Relaxed structures: La2O3

In La2O3, every La atom was replaced by Y, In, Gd or Lu. Each began in the structure of La2O3, and the atoms and the lattice relaxed within its symmetry.

Lu2O3 (P-3m1), relaxed in PBE (VASP):
{"group": "P-3m1", "cell": {"a": 3.564, "c": 5.763}, "sites": [["Lu", "2d", "1/3", "2/3", 0.2506], ["O", "1a", 0, 0, 0], ["O", "2d", "1/3", "2/3", 0.646]]}
